Relaxed structures from a DFT study of interstitial C in TiO2 (P42/mnm)

They can include metastable forms and reference structures, such as a clean host or a free molecule. Learned potentials proposed many of the starting structures, and made any amorphous part.

A periodic cell (CO52Ti26, charge +2), relaxed in r2SCAN:
79
Lattice="9.1927 0 -2.9531 0 4.5963 -8.8593 4.5963 9.1927 0" pbc="T T T"
O 8.365 5.533 -10.379
Ti 6.945 6.933 -10.356
O 10.096 8.253 -10.371
O 8.302 10.13 -10.305
Ti 11.445 11.473 -10.273
O 10.092 12.86 -10.323
C 2.876 4.862 -9.254
O 7.569 12.709 -9.004
Ti 9.273 4.63 -8.865
O 1.786 5.592 -8.916
O 10.618 6.003 -8.873
O 6.039 6.061 -8.872
O 3.189 7.757 -8.882
O 7.816 7.823 -8.86
Ti 4.614 9.199 -8.855
O 6.025 10.586 -8.858
O 12.37 12.408 -8.853
Ti 9.23 9.155 -8.842
O 10.619 10.565 -8.841
Ti 4.784 4.674 -8.745
O 8.301 5.508 -7.399
Ti 6.895 6.95 -7.38
O 5.481 8.287 -7.374
O 10.077 8.289 -7.371
O 3.704 10.088 -7.385
O 12.902 10.102 -7.382
O 8.326 10.168 -7.422
Ti 6.837 11.471 -7.352
Ti 11.546 11.518 -7.378
O 5.458 12.836 -7.373
O 5.496 3.641 -7.311
Ti 11.488 6.876 -7.291
Ti 2.394 6.998 -7.271
O 3.813 5.629 -7.195
Ti 9.1 4.606 -5.953
O 3.176 3.205 -5.911
O 7.793 3.197 -5.879
Ti 4.578 4.592 -5.881
O 6.058 5.992 -5.899
O 10.582 5.97 -5.89
O 7.796 7.842 -5.925
Ti 4.576 9.221 -5.898
Ti 9.205 9.27 -5.923
O 6.008 10.583 -5.93
O 10.621 10.569 -5.877
O 3.191 7.84 -5.85
Ti 6.907 6.951 -4.507
O 8.341 0.929 -4.38
Ti 2.31 2.264 -4.449
Ti 6.856 2.278 -4.399
O 0.895 3.703 -4.43
O 5.495 3.671 -4.38
O 10.049 3.691 -4.403
O 3.688 5.491 -4.387
O 8.304 5.514 -4.433
Ti 11.478 6.818 -4.421
O 5.504 8.316 -4.423
O 10.072 8.271 -4.442
O 8.293 10.093 -4.422
O 1.37 1.441 -2.96
O 3.205 3.187 -2.958
O 7.781 3.23 -2.953
Ti 4.632 4.594 -2.958
O 5.978 5.975 -3.006
O 7.799 7.751 -2.953
O 12.354 7.772 -2.952
Ti 9.245 9.081 -2.986
Ti 13.652 9.074 -2.955
O 5.983 1.385 -2.913
Ti 9.136 4.663 -2.935
O 10.581 5.978 -2.943
O 3.165 7.805 -2.94
Ti 4.617 9.21 -2.935
Ti 2.235 2.517 -1.561
Ti 6.817 6.806 -1.593
O 3.458 0.726 -1.544
O 5.506 3.707 -1.466
O 3.687 5.484 -1.459
O 5.427 8.218 -1.521

A periodic cell (CO52Ti26, charge +4), relaxed in r2SCAN:
79
Lattice="9.1927 0 -2.9531 0 4.5963 -8.8593 4.5963 9.1927 0" pbc="T T T"
O 8.273 5.433 -10.33
Ti 7.104 6.893 -10.321
O 10.094 8.273 -10.34
O 8.259 10.032 -10.308
Ti 11.532 11.466 -10.261
O 10.152 12.842 -10.319
O 5.797 6.104 -8.955
Ti 9.286 4.548 -8.879
O 10.575 5.996 -8.908
Ti 4.627 4.432 -8.806
O 7.814 7.744 -8.824
O 3.379 7.758 -8.844
Ti 9.239 9.2 -8.817
Ti 4.603 9.388 -8.773
O 6.001 10.632 -8.82
O 10.572 10.575 -8.825
O 7.835 12.305 -8.827
O 12.41 12.333 -8.833
O 0.94 3.724 -7.41
O 3.628 5.421 -7.412
O 8.22 5.437 -7.415
Ti 6.791 6.926 -7.408
Ti 11.36 6.885 -7.378
Ti 2.37 6.982 -7.369
O 10.07 8.278 -7.356
O 8.26 10.067 -7.364
O 5.519 3.701 -7.332
O 5.539 8.354 -7.348
O 3.688 10.077 -7.32
O 12.871 10.054 -7.347
Ti 11.513 11.448 -7.334
Ti 6.919 11.48 -7.333
Ti 9.037 4.607 -5.994
O 7.76 3.141 -5.851
Ti 4.569 4.662 -5.918
O 10.54 5.939 -5.902
O 5.949 6.022 -5.899
O 3.193 7.764 -5.937
O 7.783 7.752 -5.921
Ti 9.105 9.223 -5.861
O 10.512 10.597 -5.887
O 3.189 3.169 -5.808
Ti 4.699 9.191 -5.818
O 5.993 10.619 -5.828
Ti 6.945 6.888 -4.455
Ti 6.714 2.327 -4.399
Ti 2.342 2.351 -4.359
O 10.059 3.479 -4.423
O 0.902 3.693 -4.395
O 5.495 3.758 -4.425
O 8.295 5.444 -4.428
O 3.651 5.513 -4.445
Ti 11.388 6.775 -4.409
O 5.525 8.329 -4.357
O 10.102 8.279 -4.44
O 8.209 10.02 -4.365
O 12.704 9.965 -4.387
O 7.791 3.145 -2.976
Ti 4.602 4.806 -3.006
O 10.562 5.931 -2.952
O 3.154 7.717 -2.963
Ti 13.658 9.077 -2.985
O 3.362 3.167 -2.921
Ti 9.129 4.637 -2.864
O 6.011 6.025 -2.943
O 7.84 7.703 -2.942
O 12.378 7.709 -2.941
Ti 9.241 9.026 -2.944
Ti 4.403 9.086 -2.908
O 5.768 1.509 -2.809
O 1.182 1.58 -2.605
O 3.628 0.655 -1.455
C 1.072 2.205 -1.466
Ti 4.184 2.381 -1.462
O 5.521 3.751 -1.46
O 3.689 5.512 -1.458
Ti 6.87 6.96 -1.461
O 5.472 8.266 -1.468
O 1.181 1.574 -0.338

A periodic cell (CO52Ti26), relaxed in r2SCAN:
79
Lattice="9.1927 0 -2.9531 0 4.5963 -8.8593 4.5963 9.1927 0" pbc="T T T"
Ti 7.053 6.866 -10.377
Ti 11.562 11.513 -10.355
O 8.333 5.483 -10.345
O 10.15 8.384 -10.343
O 8.308 10.121 -10.325
O 10.107 12.957 -10.323
C 7.089 13.357 -9.455
Ti 9.193 4.619 -8.893
O 10.58 6.021 -8.89
O 6.02 6.066 -8.878
O 3.248 7.798 -8.879
O 7.835 7.813 -8.869
Ti 4.672 9.193 -8.88
Ti 9.255 9.192 -8.912
O 10.586 10.646 -8.851
O 12.391 12.425 -8.852
Ti 4.933 13.689 -8.938
Ti 4.889 4.647 -8.756
O 1.277 6.198 -8.8
O 5.96 10.671 -8.816
O 7.877 12.47 -8.746
O 3.722 5.517 -7.367
O 8.3 5.52 -7.389
Ti 2.342 6.921 -7.368
O 5.522 8.325 -7.396
O 10.059 8.301 -7.392
O 3.691 10.097 -7.383
O 8.306 10.128 -7.384
O 12.867 10.121 -7.445
Ti 11.507 11.482 -7.393
O 0.953 3.682 -7.312
O 5.545 3.723 -7.318
Ti 11.396 6.856 -7.342
Ti 6.962 6.967 -7.344
Ti 6.872 11.381 -7.258
O 12.25 7.864 -5.981
O 3.208 3.189 -5.865
O 7.814 3.196 -5.893
Ti 9.146 4.608 -5.922
O 5.999 6.032 -5.935
O 10.586 6.002 -5.881
O 3.201 7.802 -5.892
O 7.802 7.834 -5.908
Ti 4.54 9.147 -5.92
Ti 9.191 9.258 -5.937
O 10.61 10.588 -5.906
Ti 4.511 4.627 -5.849
O 6.005 10.567 -5.848
O 8.321 0.921 -4.409
Ti 6.942 2.256 -4.406
O 0.928 3.713 -4.408
O 5.504 3.7 -4.444
O 10.103 3.77 -4.43
O 3.668 5.487 -4.401
O 8.295 5.523 -4.445
Ti 6.814 6.924 -4.435
Ti 11.638 6.902 -4.423
O 5.467 8.307 -4.445
O 10.109 8.305 -4.436
O 8.313 10.09 -4.407
Ti 2.282 2.309 -4.346
Ti 9.254 9.086 -3.052
O 7.821 3.217 -2.969
Ti 4.682 4.54 -2.959
Ti 9.177 4.741 -2.952
O 6.008 5.956 -3.021
O 10.593 6.064 -2.967
O 7.812 7.795 -2.997
Ti 4.499 9.236 -2.966
O 1.378 1.405 -2.923
O 5.968 1.428 -2.914
O 3.267 3.115 -2.888
O 12.438 7.79 -2.932
O 5.172 8.066 -1.723
O 5.556 3.741 -1.463
O 3.716 5.501 -1.499
Ti 6.843 6.919 -1.509
Ti 2.196 2.421 -1.428
O 3.286 0.554 -1.152

A periodic cell (CO128Ti64, charge +2), relaxed in r2SCAN:
193
Lattice="-9.1927 -9.1927 0 9.1927 -9.1927 0 0 -9.1927 11.8124" pbc="T T T"
O -1.418 -15.156 0.002
Ti -4.586 -13.777 0.001
Ti -0.042 -13.752 0.031
O -3.169 -12.401 0.007
O 1.396 -12.4 -0.001
O -1.398 -10.582 0.016
Ti 0.004 -9.19 0.002
O 1.4 -7.789 0
O 6.012 -7.803 -0.001
O -3.178 -7.722 0.001
O -1.379 -5.971 0.002
O 3.2 -5.977 0.002
Ti -4.571 -4.589 -0.001
O -3.196 -3.207 0.001
O 1.439 -3.196 0
Ti -4.402 -9.126 0.12
O -0.828 -17.446 1.423
O 0.911 -14.749 1.439
Ti -2.297 -16.084 1.467
O -3.706 -14.685 1.477
O -0.876 -12.899 1.503
O 3.7 -12.905 1.47
O -5.477 -12.819 1.45
Ti -2.275 -11.502 1.489
Ti 2.303 -11.495 1.459
Ti 6.882 -11.505 1.508
O -3.687 -10.151 1.547
O -8.333 -10.143 1.492
O 0.906 -10.095 1.475
O 5.497 -10.102 1.467
O -0.89 -8.282 1.474
O 3.704 -8.288 1.473
Ti -2.264 -6.866 1.512
Ti 2.298 -6.888 1.462
O -3.696 -5.5 1.49
O 0.903 -5.484 1.477
O -0.888 -3.674 1.472
Ti 2.419 -15.988 1.599
Ti -6.976 -11.54 1.557
O -5.37 -8.17 1.669
Ti 0.027 -18.354 2.95
O -3.177 -17 2.938
O 1.436 -16.988 2.944
O -1.392 -15.194 2.947
Ti -4.592 -13.767 2.948
O 1.413 -12.422 2.94
O -6.011 -10.579 2.949
O 3.201 -10.599 2.939
O 7.782 -10.569 2.946
Ti 4.609 -9.202 2.934
O 1.408 -7.785 2.947
O 3.197 -5.97 2.937
Ti -0.029 -4.601 2.946
O 3.194 -15.143 3.014
Ti 0.029 -13.833 2.981
Ti 4.636 -13.746 2.965
O -7.782 -12.389 2.96
O -3.178 -12.405 2.965
O 6.01 -12.386 2.962
O -1.384 -10.596 2.964
Ti -4.59 -9.203 2.997
Ti 0.008 -9.193 2.951
O -3.126 -7.804 2.979
O -1.386 -5.972 2.965
O 0.903 -19.273 4.428
O -0.888 -17.477 4.43
Ti -2.291 -16.077 4.418
O -3.701 -14.688 4.415
O 0.895 -14.72 4.446
O 5.507 -14.687 4.429
O -5.489 -12.874 4.428
O -0.886 -12.912 4.42
O 3.715 -12.879 4.434
O 8.312 -12.873 4.429
Ti -2.297 -11.503 4.427
Ti 2.288 -11.507 4.394
O 0.909 -10.096 4.418
O 5.496 -10.094 4.425
O -0.879 -8.288 4.436
O 3.703 -8.286 4.41
Ti 2.318 -6.869 4.391
O 0.912 -5.486 4.416
O 3.703 -17.487 4.478
Ti 2.291 -16.131 4.512
Ti 6.931 -11.458 4.453
Ti -6.857 -11.449 4.481
O -3.667 -10.101 4.491
Ti -2.3 -6.909 4.454
O 1.407 -21.572 5.906
O -1.394 -19.776 5.919
O 3.205 -19.775 5.929
Ti -0.008 -18.385 5.917
O -3.207 -16.996 5.896
O 1.4 -16.995 5.939
O 6.005 -16.974 5.923
O -5.99 -15.19 5.897
O -1.416 -15.197 5.915
O 3.202 -15.19 5.918
Ti -9.153 -13.811 5.89
Ti -4.591 -13.788 5.904
Ti -0.012 -13.799 5.917
Ti 4.61 -13.787 5.904
O -3.187 -12.398 5.912
O 1.397 -12.399 5.887
O 6.014 -12.393 5.905
O -1.37 -10.605 5.906
O 3.198 -10.59 5.878
Ti -4.567 -9.185 5.934
Ti 0 -9.202 5.897
Ti 4.576 -9.175 5.869
O 1.405 -7.794 5.879
O -1.38 -5.987 5.918
Ti -6.902 -16.15 7.316
Ti 2.317 -11.476 7.314
O -0.892 -22.078 7.376
Ti -2.291 -20.711 7.394
Ti 2.294 -20.689 7.406
O -3.699 -19.308 7.364
O 0.9 -19.285 7.389
O -5.503 -17.511 7.378
O -0.914 -17.49 7.389
O 3.709 -17.476 7.409
Ti -2.339 -16.124 7.371
Ti 2.315 -16.078 7.425
Ti 6.921 -16.082 7.398
O -8.278 -14.674 7.386
O -3.699 -14.693 7.382
O 0.893 -14.702 7.385
O 5.505 -14.686 7.393
O -5.491 -12.89 7.386
O -0.909 -12.897 7.382
O 3.704 -12.892 7.373
Ti -2.269 -11.464 7.363
O -3.688 -10.095 7.4
O 0.919 -10.077 7.384
O -0.899 -8.298 7.366
Ti -0.028 -22.948 8.825
Ti -4.547 -18.492 8.818
O -7.817 -16.943 8.845
O -5.962 -15.196 8.836
O -1.409 -15.198 8.844
Ti -0.04 -13.831 8.848
Ti 4.608 -13.782 8.849
O 1.373 -12.421 8.791
O 3.203 -10.651 8.838
O -3.192 -21.584 8.862
O 1.401 -21.591 8.87
O -1.396 -19.784 8.856
O 3.202 -19.786 8.869
Ti -0.002 -18.389 8.866
Ti 4.602 -18.381 8.871
O -3.242 -16.991 8.887
O 1.403 -16.983 8.872
O 6.022 -16.993 8.875
O 3.197 -15.17 8.874
O 7.807 -15.177 8.868
Ti -4.555 -13.75 8.852
O -3.191 -12.392 8.851
O -1.42 -10.573 8.859
Ti 0.019 -9.177 8.856
Ti -6.916 -15.869 10.219
Ti 2.216 -11.616 10.218
O -0.887 -22.071 10.334
O 3.691 -22.099 10.335
Ti -2.297 -20.669 10.35
Ti 2.301 -20.686 10.344
O -3.686 -19.3 10.345
O 0.9 -19.286 10.34
O 5.497 -19.296 10.345
O -5.736 -17.657 10.255
O -0.904 -17.48 10.339
O 3.704 -17.477 10.342
Ti -2.276 -16.064 10.324
Ti 6.898 -16.074 10.341
O -3.682 -14.676 10.328
O 0.902 -14.682 10.33
O 5.494 -14.683 10.333
O -0.894 -12.878 10.33
O 3.701 -12.855 10.349
Ti -2.317 -11.508 10.305
O 0.83 -10.167 10.282
O 0.876 -23.897 10.355
O 8.355 -17.447 10.379
Ti 2.302 -16.082 10.352
C -6.309 -18.12 11.422
O -6.211 -19.473 11.648
O 3.203 -19.786 11.811
O 7.775 -19.793 11.809
Ti 4.599 -18.38 11.807
O -7.406 -17.388 11.759
O -5.99 -15.237 11.787
Ti 0.006 -13.789 11.804
Ti -0.096 -9.308 11.8

A periodic cell (CO128Ti64, charge +4), relaxed in r2SCAN:
193
Lattice="-9.1927 -9.1927 0 9.1927 -9.1927 0 0 -9.1927 11.8124" pbc="T T T"
O -3.19 -12.406 0.004
O 6.01 -12.33 0.014
O -5.965 -10.666 0.005
O -1.371 -10.632 0.006
O 3.183 -10.585 0.009
Ti -4.582 -9.357 0.038
Ti -0.006 -9.206 0.036
Ti 4.584 -9.184 0.004
O 1.376 -7.792 0.006
O 5.974 -7.783 0.019
O -1.391 -6.012 0.029
O 3.186 -6.002 0.002
Ti 0.011 -4.579 0.001
Ti 4.586 -4.606 0.005
O 1.375 -3.196 0.005
O -1.384 -1.403 0.009
Ti -0.033 -13.741 0.098
Ti 4.596 -13.565 0.079
O -8.243 -10.032 1.436
O -5.557 -8.342 1.426
O -0.879 -17.473 1.46
Ti -2.258 -16.086 1.469
Ti 2.382 -16.009 1.502
O -3.699 -14.687 1.48
O 0.938 -14.691 1.461
O -5.51 -12.902 1.48
O -0.901 -12.911 1.497
O 3.677 -12.851 1.518
Ti -6.905 -11.524 1.51
Ti -2.311 -11.502 1.47
Ti 2.271 -11.43 1.488
O -3.661 -10.084 1.502
O 0.887 -10.072 1.492
O 5.5 -10.083 1.484
O -0.964 -8.308 1.462
O 3.684 -8.293 1.488
Ti -2.396 -6.864 1.49
Ti 2.295 -6.89 1.465
O 0.894 -5.487 1.48
O -3.667 -5.412 1.489
O -0.918 -3.692 1.477
Ti 6.919 -11.449 1.552
Ti 0.069 -18.367 2.938
O 1.42 -16.954 2.907
O 3.217 -15.189 2.913
Ti -4.592 -13.803 2.932
O -1.387 -10.596 2.948
Ti 4.617 -9.184 2.945
O -3.246 -7.773 2.945
O -1.422 -6.005 2.935
Ti -0.04 -4.601 2.926
O -3.199 -16.983 2.959
O -1.395 -15.187 2.962
Ti 0.029 -13.801 3.019
Ti 4.639 -13.753 3.01
O -7.823 -12.376 2.954
O -3.198 -12.387 2.953
O 1.381 -12.381 2.958
O 5.996 -12.357 2.97
O -5.998 -10.599 2.951
O 3.187 -10.582 2.96
O 7.819 -10.574 2.964
Ti -4.649 -9.167 2.978
Ti -0.054 -9.151 2.971
O 1.378 -7.78 2.963
O 3.193 -6.001 2.967
O 0.902 -19.253 4.429
O -0.902 -17.469 4.416
O 3.676 -17.483 4.431
Ti -2.299 -16.093 4.417
O -3.699 -14.68 4.431
O 0.904 -14.693 4.444
O 5.493 -14.679 4.436
O -5.508 -12.887 4.427
O -0.905 -12.898 4.431
O 3.684 -12.887 4.439
O 8.285 -12.899 4.435
Ti -6.903 -11.484 4.445
Ti -2.295 -11.461 4.393
Ti 2.284 -11.482 4.42
O -3.703 -10.078 4.415
O 0.901 -10.06 4.436
O -0.904 -8.277 4.447
O 3.677 -8.287 4.435
Ti -2.296 -6.899 4.449
Ti 2.282 -6.906 4.397
O 0.903 -5.5 4.421
Ti 2.278 -16.106 4.469
Ti 6.896 -11.466 4.476
O 5.489 -10.077 4.451
Ti 0.024 -4.618 5.848
O 1.379 -21.574 5.907
O -1.387 -19.788 5.917
O 3.186 -19.776 5.908
Ti 4.603 -18.389 5.925
Ti -0.057 -18.34 5.896
O -3.245 -16.962 5.921
O 1.378 -16.975 5.905
O 5.991 -16.985 5.907
O -1.421 -15.196 5.932
O 3.192 -15.195 5.898
Ti -4.562 -13.752 5.855
Ti -0.036 -13.793 5.94
Ti 4.586 -13.798 5.931
O -3.195 -12.358 5.896
O 1.37 -12.374 5.912
O 5.993 -12.386 5.912
O -1.374 -10.574 5.901
O 3.194 -10.596 5.914
Ti 0.068 -9.163 5.929
Ti 4.539 -9.168 5.891
O -1.396 -5.997 5.904
O -5.979 -15.187 5.956
O 1.418 -7.76 5.958
O -5.516 -12.849 7.346
Ti -2.274 -11.449 7.313
O -0.903 -22.103 7.368
Ti -2.311 -20.694 7.395
Ti 2.25 -20.639 7.381
O -3.66 -19.274 7.364
O 0.886 -19.264 7.372
O -5.56 -17.531 7.438
O -0.964 -17.501 7.404
O 3.684 -17.488 7.381
Ti 2.301 -16.084 7.404
Ti 6.896 -16.085 7.394
Ti -6.812 -16.011 7.37
Ti -2.4 -16.046 7.374
O -8.259 -14.689 7.404
O 0.896 -14.68 7.385
O 5.491 -14.687 7.386
O -3.667 -14.602 7.379
O -0.917 -12.885 7.389
O 3.679 -12.901 7.385
Ti 2.28 -11.512 7.358
O -3.693 -10.083 7.383
O 0.947 -10.028 7.428
O -0.881 -8.279 7.404
Ti -0.057 -22.95 8.768
Ti -4.574 -18.549 8.833
Ti -0.006 -18.394 8.828
O 5.973 -16.977 8.849
O -1.391 -15.205 8.838
Ti -4.597 -13.559 8.788
O -3.191 -21.598 8.86
O 1.39 -21.602 8.868
O -1.37 -19.825 8.859
O 3.181 -19.779 8.856
Ti 4.578 -18.386 8.869
O 1.376 -16.985 8.858
O -5.8 -15.201 8.873
O 3.186 -15.194 8.865
O 7.8 -15.195 8.873
Ti 0.01 -13.772 8.862
Ti 4.578 -13.789 8.866
O 1.375 -12.387 8.859
O -3.182 -12.33 8.852
O 3.229 -10.664 8.859
O -1.384 -10.595 8.857
Ti -0.088 -9.25 8.874
O -3.402 -16.856 8.983
O -7.945 -16.778 9.204
O 0.922 -24.079 10.338
O -0.842 -22.138 10.339
O 3.706 -22.031 10.339
Ti -2.246 -20.732 10.339
Ti 2.245 -20.66 10.337
O -3.629 -19.323 10.338
O 0.891 -19.276 10.339
O 5.501 -19.276 10.341
O -5.55 -17.706 10.339
O -0.931 -17.515 10.339
O 3.683 -17.488 10.341
O 8.2 -17.548 10.34
C -8.059 -16.158 10.339
Ti -2.097 -16.071 10.34
Ti 2.28 -16.099 10.34
Ti 6.835 -16.088 10.343
Ti -4.974 -15.981 10.337
O 0.882 -14.689 10.338
O 5.481 -14.695 10.337
O -3.658 -14.603 10.339
O -0.923 -12.892 10.339
O 3.679 -12.908 10.339
Ti -2.304 -11.485 10.34
Ti 2.278 -11.507 10.338
O 0.905 -10.091 10.338
O 1.247 -25.972 11.47
O -3.399 -16.858 11.699
O -1.391 -24.387 11.802
O 1.392 -21.601 11.81
O -5.798 -15.205 11.805
Ti -0.073 -9.263 11.796

A periodic cell (CO128Ti64), relaxed in r2SCAN:
193
Lattice="-9.1927 -9.1927 0 9.1927 -9.1927 0 0 -9.1927 11.8124" pbc="T T T"
O -1.37 -15.201 0.008
Ti 0.013 -13.79 0.038
O -3.19 -12.39 0.011
O 1.393 -12.39 0.004
O -1.401 -10.589 0.01
O 3.202 -10.594 0.004
Ti 0.013 -9.198 0
O 1.4 -7.793 0.003
O 6.017 -7.811 0
O -1.38 -5.98 0.004
O 3.207 -6.006 0.006
O 1.373 -3.172 0.035
O -1.367 -1.421 0.014
O 1.301 -16.827 0.059
O -5.911 -10.531 0.122
Ti -4.302 -9.172 0.12
Ti 6.937 -11.47 1.45
O -0.856 -17.521 1.469
Ti -2.199 -16.174 1.471
Ti 2.358 -16.077 1.499
O -3.674 -14.713 1.483
O 0.937 -14.645 1.498
O -5.48 -12.906 1.475
O -0.896 -12.907 1.484
O 3.697 -12.895 1.475
Ti -2.261 -11.547 1.491
Ti 2.314 -11.495 1.489
O -8.227 -10.128 1.531
O -3.639 -10.094 1.55
O 0.901 -10.093 1.471
O 5.506 -10.097 1.47
O -5.456 -8.293 1.498
O -0.907 -8.289 1.472
O 3.703 -8.295 1.477
Ti 2.304 -6.899 1.492
Ti -2.249 -6.845 1.519
O -3.674 -5.485 1.481
O 0.908 -5.491 1.482
O -0.901 -3.709 1.493
Ti -6.879 -11.639 1.568
Ti 0.006 -18.38 2.909
Ti -4.552 -13.842 2.946
O 3.206 -10.595 2.947
Ti 4.623 -9.201 2.919
O -3.178 -17.011 2.951
O 1.419 -16.982 2.953
O -1.378 -15.205 2.956
O 3.211 -15.177 2.977
Ti 0.019 -13.808 2.983
Ti 4.619 -13.77 2.965
O -7.793 -12.421 3
O -3.197 -12.405 2.952
O 1.394 -12.389 2.953
O 6.002 -12.387 2.959
O -5.976 -10.617 2.992
O -1.386 -10.611 2.959
O 7.807 -10.598 2.962
Ti -4.658 -9.184 3.014
Ti -0.004 -9.197 2.953
O -3.197 -7.78 2.953
O 1.396 -7.797 2.955
O -1.387 -5.995 2.975
O 3.2 -6.005 2.959
Ti -0.022 -4.601 2.956
O 0.911 -19.297 4.447
O -0.889 -17.49 4.432
O 3.683 -17.488 4.449
Ti -2.285 -16.097 4.425
Ti 2.281 -16.079 4.442
O -3.697 -14.713 4.436
O 0.894 -14.7 4.442
O 5.503 -14.688 4.433
O -5.503 -12.917 4.433
O -0.91 -12.905 4.433
O 3.704 -12.887 4.434
O 8.303 -12.9 4.444
Ti -2.311 -11.482 4.436
Ti 2.295 -11.501 4.427
Ti 6.891 -11.495 4.419
O -3.695 -10.083 4.449
O 0.898 -10.098 4.415
O 5.494 -10.098 4.431
O -0.913 -8.299 4.416
O 3.699 -8.297 4.413
Ti 2.29 -6.901 4.448
O 0.901 -5.513 4.435
Ti -6.882 -11.48 4.486
Ti -2.34 -6.928 4.452
Ti 4.548 -9.185 5.849
O -1.393 -19.792 5.913
O 3.197 -19.793 5.932
Ti 0.004 -18.395 5.884
Ti 4.596 -18.393 5.945
O -3.207 -17.008 5.9
O 1.4 -16.992 5.915
O 5.971 -16.983 5.914
O -5.999 -15.216 5.922
O -1.414 -15.204 5.917
O 3.199 -15.19 5.913
Ti -4.637 -13.801 5.903
Ti -0.035 -13.787 5.919
Ti 4.588 -13.79 5.927
O -7.795 -12.409 5.93
O -3.232 -12.407 5.885
O 1.392 -12.406 5.883
O 6.008 -12.398 5.911
O -1.416 -10.617 5.904
O 3.197 -10.589 5.886
Ti -0.023 -9.219 5.896
O 1.404 -7.816 5.911
O -1.399 -5.996 5.909
Ti 0.018 -4.638 5.895
O -0.938 -8.287 7.313
O -0.892 -22.096 7.384
Ti -2.256 -20.73 7.369
Ti 2.291 -20.707 7.414
O -3.684 -19.303 7.369
O 0.902 -19.288 7.391
O -5.487 -17.522 7.402
O -0.919 -17.501 7.391
O 3.695 -17.484 7.403
Ti -6.903 -16.149 7.418
Ti -2.342 -16.127 7.37
Ti 2.303 -16.092 7.393
Ti 6.878 -16.055 7.395
O -8.277 -14.702 7.405
O -3.704 -14.708 7.383
O 0.886 -14.709 7.368
O 5.498 -14.692 7.391
O -5.516 -12.92 7.403
O -0.917 -12.898 7.384
O 3.709 -12.889 7.373
Ti -2.347 -11.549 7.386
Ti 2.259 -11.48 7.368
O -3.741 -10.116 7.374
O 0.878 -10.103 7.351
Ti -0.009 -22.98 8.847
Ti -4.527 -18.515 8.773
Ti 0.009 -18.388 8.845
O -1.398 -15.202 8.838
Ti 0.035 -13.798 8.847
O 1.411 -12.452 8.779
O 3.22 -10.619 8.809
O -1.553 -10.541 8.785
Ti -0.107 -9.182 8.826
O -3.194 -21.572 8.865
O 1.384 -21.583 8.873
O -1.393 -19.794 8.863
O 3.2 -19.792 8.871
Ti 4.609 -18.4 8.873
O -7.808 -17.017 8.875
O -3.256 -16.982 8.907
O 1.396 -16.987 8.868
O 6.017 -17.009 8.867
O -5.946 -15.285 8.906
O 3.191 -15.183 8.864
O 7.81 -15.193 8.861
Ti -4.573 -13.81 8.871
Ti 4.574 -13.757 8.885
O -3.207 -12.423 8.871
O 0.571 -10.356 10.086
O 0.91 -23.853 10.332
O -0.899 -22.088 10.347
O 3.684 -22.102 10.336
Ti -2.257 -20.706 10.338
O 0.901 -19.287 10.339
O 5.491 -19.29 10.349
O -0.906 -17.482 10.339
O 3.701 -17.485 10.337
O 8.346 -17.479 10.344
Ti 6.959 -16.151 10.348
Ti -2.224 -16.052 10.3
Ti 2.312 -16.092 10.346
O -3.666 -14.675 10.348
O 0.906 -14.683 10.341
O 5.52 -14.702 10.328
O -0.888 -12.884 10.314
Ti -2.232 -11.467 10.347
Ti 2.245 -11.505 10.298
Ti 2.308 -20.689 10.353
O -3.685 -19.254 10.356
Ti -6.972 -16.01 10.359
O 3.717 -12.898 10.357
O -5.877 -17.854 10.634
C -6.686 -18.853 11.171
Ti -8.853 -18.506 11.724
Ti 4.605 -18.387 11.804
O -3.185 -16.936 11.808
O -5.946 -15.216 11.793
Ti -4.561 -13.778 11.81
Ti 0.027 -13.782 11.811
Ti 4.659 -13.846 11.792
O -3.189 -12.376 11.803

A periodic cell (CO52Ti26, charge +4), relaxed in r2SCAN:
79
Lattice="9.1927 0 -2.9531 0 4.5963 -8.8593 4.5963 9.1927 0" pbc="T T T"
Ti 6.899 6.922 -10.397
O 8.315 10.111 -10.362
O 10.058 12.877 -10.355
O 8.295 5.532 -10.344
O 10.098 8.308 -10.339
Ti 11.466 11.464 -10.294
Ti 9.166 4.691 -8.91
O 1.398 6.019 -8.864
O 5.985 5.97 -8.866
O 3.205 7.795 -8.856
Ti 9.117 9.129 -8.869
O 5.993 10.591 -8.857
O 10.578 10.629 -8.856
O 12.395 12.39 -8.864
Ti 4.628 4.515 -8.814
O 10.581 6.039 -8.846
O 7.795 7.774 -8.848
Ti 4.693 9.14 -8.821
O 7.782 12.386 -8.842
O 0.883 3.721 -7.391
O 5.49 3.702 -7.353
O 8.243 5.42 -7.4
O 3.698 5.495 -7.384
Ti 6.847 6.748 -7.437
Ti 2.348 6.831 -7.413
Ti 11.497 7.035 -7.449
O 10.129 8.391 -7.411
O 3.724 10.097 -7.395
O 8.238 10.08 -7.388
O 12.872 10.111 -7.377
Ti 11.5 11.505 -7.439
Ti 6.798 11.568 -7.371
O 5.547 8.298 -7.339
Ti 9.202 4.372 -6.009
Ti 9.202 9.422 -5.997
O 3.199 3.185 -5.908
O 7.764 3.221 -5.891
Ti 4.517 4.578 -5.862
O 5.996 6.015 -5.88
O 10.208 6.222 -5.865
O 8.165 7.58 -5.858
O 3.2 7.809 -5.908
Ti 4.575 9.266 -5.927
O 5.98 10.611 -5.891
O 10.617 10.589 -5.888
C 9.19 6.902 -5.166
O 8.51 5.883 -4.473
O 9.875 7.918 -4.477
O 8.3 0.937 -4.433
Ti 2.315 2.234 -4.427
Ti 6.869 2.327 -4.395
O 0.954 3.72 -4.446
O 5.468 3.705 -4.437
O 10.088 3.732 -4.449
O 3.64 5.498 -4.388
O 5.487 8.332 -4.44
O 8.305 10.062 -4.444
Ti 6.655 6.911 -4.339
Ti 11.737 6.903 -4.344
O 1.392 1.416 -2.952
O 6 1.367 -2.977
O 3.209 3.17 -2.952
O 7.776 3.252 -2.977
Ti 4.546 4.55 -2.953
Ti 9.329 4.621 -2.891
O 5.997 5.954 -2.94
O 10.683 5.954 -2.946
O 3.168 7.797 -2.94
O 7.697 7.848 -2.927
O 12.365 7.86 -2.943
Ti 9.073 9.201 -2.854
Ti 4.578 9.264 -2.938
O 3.685 0.896 -1.461
Ti 2.318 2.349 -1.461
O 5.499 3.675 -1.473
O 3.704 5.471 -1.482
O 5.456 8.29 -1.475
Ti 6.938 6.89 -1.441
Ti 0.039 0.043 -0.046
